HfZrSiGeSe8 (P2)

HfZrSiGeSe8 was derived from ZrSiO4 (I41/a) by replacing O by Se, then replacing 50% of the Zr by Hf in an ordered pattern, then making a 2 + 2 superlattice of Si and Ge (001) planes.

We optimised the atoms and lattice with plane-wave r2SCAN in VASP, keeping the symmetry. For comparison we relaxed it with PBEsol (VASP) and the machine-learned potential PET-OMAD-S.

Computing times, on virtual CPUs of a shared AMD EPYC server
Method | k-points | One run
r2SCAN (VASP) | 5×5×2 | 4.9 min on 16 CPUs
PBEsol (VASP) | 5×5×2 | 3.3 min on 12 CPUs
PET-OMAD-S | n/a | under 1 s on 1 CPU
One run is the wall time to compute the 24-atom cell from scratch, at fixed geometry with those k-points, plus any analysis of its bands, orbitals and charges, which differs between methods.

The density of states is a broadened average over interpolated bands, and can be 20% or more from the value at the Fermi level itself.

Monoclinic, P2 (No. 3), with a = 6.221 Å, b = 13.965 Å, c = 6.223 Å, β = 90.1°
Se 2e (0.320, 0.0852, 0.236), 2e (0.181, 0.5892, 0.281), 2e (0.183, 0.1619, 0.782), 2e (0.682, 0.6658, 0.265), 2e (0.279, 0.3376, 0.312), 2e (0.231, 0.8349, 0.178), 2e (0.723, 0.4113, 0.185), 2e (0.231, 0.9141, 0.676)
Ge 1b (0, 0.2499, 1/2), 1a (0, 0.5002, 0)
Si 1c (1/2, 0.7508, 0), 1d (1/2, 0.9992, 1/2)
Hf 1c (1/2, 0.2485, 0), 1b (0, 0.7513, 1/2)
Zr 1a (0, 0.9987, 0), 1d (1/2, 0.5016, 1/2)

Property | r2SCAN | PBEsol | PET-OMAD-S
Formation energy (eV/atom) | −0.751 | −0.674 | −0.686
Volume per atom (Å³) | 22.52 | 21.98 | 21.88
Bulk modulus (GPa) | n/a | n/a | 83
Density of states within 0.4 eV of E_F (states/eV per atom) | 0.19 | 0.24 | n/a

It has no band gap in r2SCAN, and the states at the Fermi level are mainly Se p.

At 0 K, PET-OMAD-S finds no imaginary vibration at the zone centre.